Relaxed structures: Ga2S3

In Ga2S3, a fraction x of the S atoms was replaced by Te. Every composition used one cell of 10 atoms with 6 of these sites, and the atoms and the lattice relaxed.

Ga2Te2S (Cc), relaxed in r2SCAN:
{"group": "Cc", "cell": {"a": 10.685, "b": 10.289, "c": 7.293, "beta": 130.81}, "sites": [["Ga", "4a", 0.0092, 0.2364, 0.4984], ["Ga", "4a", 0.2366, 0.0148, 0.4975], ["S", "4a", 0.0579, 0.0118, 0.5832], ["Te", "4a", 0.2681, 0.2724, 0.5253], ["Te", "4a", 0.4963, 0.1279, 0.2817]]}

Ga2Te2S (Cc), relaxed in PBEsol:
{"group": "Cc", "cell": {"a": 10.568, "b": 10.163, "c": 7.162, "beta": 130.71}, "sites": [["Ga", "4a", 0.0091, 0.2389, 0.4977], ["Ga", "4a", 0.2373, 0.0164, 0.4988], ["S", "4a", 0.0542, 0.0114, 0.5794], ["Te", "4a", 0.0007, 0.3746, 0.7927], ["Te", "4a", 0.2668, 0.2762, 0.5175]]}

Ga4Te5S (Cm), relaxed in PBEsol:
{"group": "Cm", "cell": {"a": 12.968, "b": 7.541, "c": 7.487, "beta": 120.1}, "sites": [["Ga", "2a", 0.4988, 0.5, 0.2265], ["Ga", "2a", 0.4995, 0.5, 0.7602], ["Ga", "4b", 0.2523, 0.277, 0.2555], ["S", "2a", 0.2955, 0.5, 0.0806], ["Te", "2a", 0.143, 0, 0.6177], ["Te", "2a", 0.2647, 0.5, 0.5425], ["Te", "2a", 0.389, 0, 0.372], ["Te", "4b", 0.0206, 0.263, 0.0129]]}
